Crystal record: V2TiMoO8 (Cmmm)

This crystal was modelled from V2NbMoO8 (Cmmm; itself made from VO2 by substitution) by replacing Nb by Ti.

We optimised the atoms and lattice with plane-wave PBE in VASP, keeping the symmetry. For comparison we relaxed it with the machine-learned potential SevenNet-0.

Computing times, on virtual CPUs of a shared server
Method | k-points | One run
PBE (VASP) | 7×7×6 | 2.6 min on 6 CPUs
SevenNet-0 | n/a | under 1 s on 1 CPU
One run is the wall time to compute the 12-atom cell from scratch, at fixed geometry with those k-points, plus any analysis of its bands, orbitals and charges, which differs between methods.

A machine-learned potential finds that this structure, once disturbed, distorts and gains at least 8 meV per atom. The density of states is a broadened average over interpolated bands, and can be 20% or more from the value at the Fermi level itself. PBE often misses the gap of magnetic compounds like this one. The spins were started parallel, and another order may lie lower.

data_V2TiMoO8
_symmetry_space_group_name_H-M 'Cmmm'
_symmetry_Int_Tables_number 65
_cell_length_a 6.562
_cell_length_b 6.612
_cell_length_c 5.847
_cell_angle_alpha 90
_cell_angle_beta 90
_cell_angle_gamma 90
loop_
_atom_site_label
_atom_site_fract_x
_atom_site_fract_y
_atom_site_fract_z
O1 0.3019 0 0
O2 0 0.2021 0.2489
O3 0.3003 0 0.5
V1 0 0.5 0.2584
Ti1 0 0 0.5
Mo1 0 0 0

Property | PBE | SevenNet-0
Formation energy (eV/atom) | −2.399 | n/a
Spin moment per atom (μB) | 0.32 | n/a
Volume per atom (Å³) | 10.57 | 10.83
Density of states within 0.4 eV of E_F (states/eV per atom) | 0.51 | n/a

It has no band gap in PBE.

At 0 K, SevenNet-0 finds it unstable against strain.